Computed properties of SrMoO2S (P4/mmm)

SrMoO2S was derived from SrTiO2S (P4/mmm; itself made from SrTiO3 by substitution) by replacing Ti by Mo.

Method
We optimised the atoms and lattice with plane-wave PBEsol in VASP, keeping the symmetry. For comparison we relaxed it with the machine-learned potential SevenNet-l3i5 and LDA (Quantum ESPRESSO).

Computing times, on virtual CPUs of a shared server
Method | k-points | One run
PBEsol (VASP) | 10×10×8 | not given
LDA (Quantum ESPRESSO) | 10×10×8 | 66 s on 2 CPUs
TPSS (Quantum ESPRESSO) | 10×10×8 | 5.4 min on 8 CPUs
SevenNet-l3i5 | n/a | under 1 s on 1 CPU
One run is the wall time to compute the 5-atom cell from scratch, at fixed geometry with those k-points, plus any analysis of its bands, orbitals and charges, which differs between methods.

A machine-learned potential finds that this structure, once disturbed, distorts and gains at least 81 meV per atom. The density of states is a broadened average over interpolated bands, and can be 20% or more from the value at the Fermi level itself. The formation energy's elemental references include the S8 molecule.

Properties
Formation energy (eV/atom): PBEsol gives −1.937
Volume per atom (Å³): PBEsol gives 15.28, SevenNet-l3i5 gives 16.30, LDA gives 14.86
Bulk modulus (GPa): SevenNet-l3i5 gives 95
Density of states at E_F (states/eV per atom): PBEsol gives 0.50, LDA gives 0.47

It has no band gap in PBEsol, and the states at the Fermi level are mainly Mo d.

Stability
At 0 K, SevenNet-l3i5 finds it unstable, with imaginary vibration at the zone centre (down to 166i cm⁻¹).

Structure
The crystal is tetragonal (P4/mmm). Its primitive cell in extended XYZ format, in Å:
5
Lattice="3.9705 0 0 0 3.9705 0 0 0 4.8477" pbc="T T T"
O 0 1.985 2.424
O 1.985 0 2.424
S 1.985 1.985 0
Mo 1.985 1.985 2.424
Sr 0 0 0